Relaxed structures: CdSe

In CdSe, every Cd atom was replaced by Mg or Zn. Each began in the structure of CdSe, and the atoms and the lattice relaxed within its symmetry.

ZnSe (P63mc), relaxed in LAK (VASP):
{"group": "P6_3mc", "cell": {"a": 4.059, "c": 6.675}, "sites": [["Se", "2b", "1/3", "2/3", 0.3754], ["Zn", "2b", "1/3", "2/3", 0.0005]]}
